MoNi5 (F-43m)

The starting structure is a calculated one from the Alexandria database (agm002377782).

How was it computed?
Structure relaxed by r2SCAN in our DFT code. Relaxed separately: PBEsol (our DFT code), the machine-learned potential MACE-MPA-0 and the hybrid HSE06 (our DFT code).

Computing times, on virtual CPUs of a shared AMD EPYC server
Method | k-points | One run
r2SCAN (our DFT code) | 9×9×9 | 28 s on 1 CPU
r2SCAN (VASP) | 9×9×9 | not given
PBEsol (our DFT code) | 9×9×9 | 18 s on 1 CPU
r2SCAN (our DFT code, second run) | 9×9×9 | 19 s on 1 CPU
MS-PBEl (VASP) | 9×9×9 | not given
HSE06 (our DFT code) | 9×9×9 | 41 s on 8 CPUs
MACE-MPA-0 | n/a | under 1 s on 1 CPU
One run is the wall time to compute the 6-atom cell from scratch, at fixed geometry with those k-points, plus any analysis of its bands, orbitals and charges, which differs between methods.

The properties listed below are for a state with no moment on Ni. HSE06 tends to make a metal's bands too wide and its moments too large, so a GGA is often nearer to measurement. The density of states is a broadened average over interpolated bands, and can be 20% or more from the value at the Fermi level itself. The k-mesh alone can make changes of about 3% in the density of states, so its trend here is hardly resolved.

Where are the atoms?
The crystal is cubic (F-43m). Its primitive cell in POSCAR format:
MoNi5
1.0
0 3.235 3.235
-3.235 3.235 0
-3.235 0 3.235
Ni Mo
5 1
Direct
0.25 0.25 0.25
0.6249 0.1254 0.6249
0.6249 0.6249 0.1254
0.1254 0.6249 0.6249
0.6249 0.6249 0.6249
0 0 0

What does the calculation predict?
Formation energy (eV/atom): r2SCAN gives 0.057, PBEsol gives −0.006, MACE-MPA-0 gives 0.019, HSE06 gives 0.242
Bulk modulus (GPa): PBEsol gives 251, MACE-MPA-0 gives 244, HSE06 gives 245
Density of states within 0.4 eV of E_F (states/eV per atom): r2SCAN gives 0.95, PBEsol gives 1.00, HSE06 gives 0.63
Shear modulus (GPa): PBEsol gives 119, MACE-MPA-0 gives 110, HSE06 gives 73

rMGGAC in the program VASP has no result, as it failed a test of convergence.

What is known of its stability?
At 0 K, PBEsol finds no imaginary vibration at the zone centre. In r2SCAN it is unstable against its elements.